Relaxed structures: RuCo2NiSi8

In RuCo2NiSi8 at 4 GPa, every Ru atom was replaced by V, Fe, Ir or Pt. Each began in the structure of RuCo2NiSi8, and the atoms and the lattice relaxed at 4 GPa within its symmetry.

RuCo2NiSi8 (P4/mmm), at 4 GPa, relaxed in LAK (VASP):
{"group": "P4/mmm", "cell": {"a": 5.293, "c": 5.636}, "sites": [["Co", "2e", 0, 0.5, 0.5], ["Ni", "1a", 0, 0, 0], ["Ru", "1c", 0.5, 0.5, 0], ["Si", "8r", 0.2466, 0.2466, 0.2648]]}

RuCo2NiSi8 (P4/mmm), at 4 GPa, relaxed in LDA (SIESTA):
{"group": "P4/mmm", "cell": {"a": 5.315, "c": 5.413}, "sites": [["Co", "2e", 0, 0.5, 0.5], ["Ni", "1a", 0, 0, 0], ["Ru", "1c", 0.5, 0.5, 0], ["Si", "8r", 0.2448, 0.2448, 0.2607]]}

VCo2NiSi8 (P4/mmm), at 4 GPa, relaxed in PBEsol (VASP):
{"group": "P4/mmm", "cell": {"a": 5.188, "c": 5.838}, "sites": [["Co", "2e", 0, 0.5, 0.5], ["Ni", "1a", 0, 0, 0], ["Si", "8r", 0.249, 0.249, 0.2684], ["V", "1c", 0.5, 0.5, 0]]}

VCo2NiSi8 (P4/mmm), at 4 GPa, relaxed in LDA (SIESTA):
{"group": "P4/mmm", "cell": {"a": 5.184, "c": 5.766}, "sites": [["Co", "2e", 0, 0.5, 0.5], ["Ni", "1a", 0, 0, 0], ["Si", "8r", 0.2485, 0.2485, 0.2676], ["V", "1c", 0.5, 0.5, 0]]}

FeCo2NiSi8 (P4/mmm), at 4 GPa, relaxed in PBEsol (VASP):
{"group": "P4/mmm", "cell": {"a": 5.293, "c": 5.293}, "sites": [["Co", "2e", 0, 0.5, 0.5], ["Fe", "1c", 0.5, 0.5, 0], ["Ni", "1a", 0, 0, 0], ["Si", "8r", 0.2526, 0.2526, 0.2512]]}

FeCo2NiSi8 (P4/mmm), at 4 GPa, relaxed in LDA (SIESTA):
{"group": "P4/mmm", "cell": {"a": 5.268, "c": 5.27}, "sites": [["Co", "2e", 0, 0.5, 0.5], ["Fe", "1c", 0.5, 0.5, 0], ["Ni", "1a", 0, 0, 0], ["Si", "8r", 0.2525, 0.2525, 0.2514]]}

IrCo2NiSi8 (P4/mmm), at 4 GPa, relaxed in PBEsol (VASP):
{"group": "P4/mmm", "cell": {"a": 5.348, "c": 5.456}, "sites": [["Co", "2e", 0, 0.5, 0.5], ["Ir", "1c", 0.5, 0.5, 0], ["Ni", "1a", 0, 0, 0], ["Si", "8r", 0.2432, 0.2432, 0.262]]}

IrCo2NiSi8 (P4/mmm), at 4 GPa, relaxed in LDA (SIESTA):
{"group": "P4/mmm", "cell": {"a": 5.33, "c": 5.424}, "sites": [["Co", "2e", 0, 0.5, 0.5], ["Ir", "1c", 0.5, 0.5, 0], ["Ni", "1a", 0, 0, 0], ["Si", "8r", 0.243, 0.243, 0.2619]]}

PtCo2NiSi8 (P4/mmm), at 4 GPa, relaxed in PBEsol (VASP):
{"group": "P4/mmm", "cell": {"a": 5.362, "c": 5.475}, "sites": [["Co", "2e", 0, 0.5, 0.5], ["Ni", "1a", 0, 0, 0], ["Pt", "1c", 0.5, 0.5, 0], ["Si", "8r", 0.2417, 0.2417, 0.2634]]}

PtCo2NiSi8 (P4/mmm), at 4 GPa, relaxed in LAK (VASP):
{"group": "P4/mmm", "cell": {"a": 5.384, "c": 5.492}, "sites": [["Co", "2e", 0, 0.5, 0.5], ["Ni", "1a", 0, 0, 0], ["Pt", "1c", 0.5, 0.5, 0], ["Si", "8r", 0.2419, 0.2419, 0.2635]]}

PtCo2NiSi8 (P4/mmm), at 4 GPa, relaxed in LDA (SIESTA):
{"group": "P4/mmm", "cell": {"a": 5.343, "c": 5.446}, "sites": [["Co", "2e", 0, 0.5, 0.5], ["Ni", "1a", 0, 0, 0], ["Pt", "1c", 0.5, 0.5, 0], ["Si", "8r", 0.2415, 0.2415, 0.2635]]}
